Relaxed structures: PrFeSi2

Superlattices of PrFeSi2 and PrFeGe2 were built with (001) interfaces. Each has n planes of Si and then n of Ge, and n was varied. Each stands free: its atoms and lattice relaxed, so the two kinds of layer share one in-plane lattice. The two pure crystals are given unstrained, in the same structure.

PrFeSi2 (Cmcm), spin-polarized, relaxed in PBEsol (VASP):
{"group": "Cmcm", "cell": {"a": 4.007, "b": 16.387, "c": 3.992}, "sites": [["Fe", "4c", 0, 0.2507, 0.25], ["Pr", "4c", 0, 0.1092, 0.75], ["Si", "4c", 0, 0.3145, 0.75], ["Si", "4c", 0, 0.4631, 0.75]]}

PrFeGe2 (Cmcm), spin-polarized, relaxed in PBEsol (VASP):
{"group": "Cmcm", "cell": {"a": 4.067, "b": 17.141, "c": 4.1}, "sites": [["Fe", "4c", 0, 0.2518, 0.75], ["Ge", "4c", 0, 0.3135, 0.25], ["Ge", "4c", 0, 0.4618, 0.25], ["Pr", "4c", 0, 0.1111, 0.25]]}

PrFeGe2 (Cmcm), spin-polarized, relaxed in r2SCAN (our DFT code) (doubtful):
{"group": "Cmcm", "cell": {"a": 4.128, "b": 18.483, "c": 4.109}, "sites": [["Fe", "4c", 0, 0.2505, 0.25], ["Ge", "4c", 0, 0.322, 0.75], ["Ge", "4c", 0, 0.462, 0.75], ["Pr", "4c", 0, 0.102, 0.75]]}
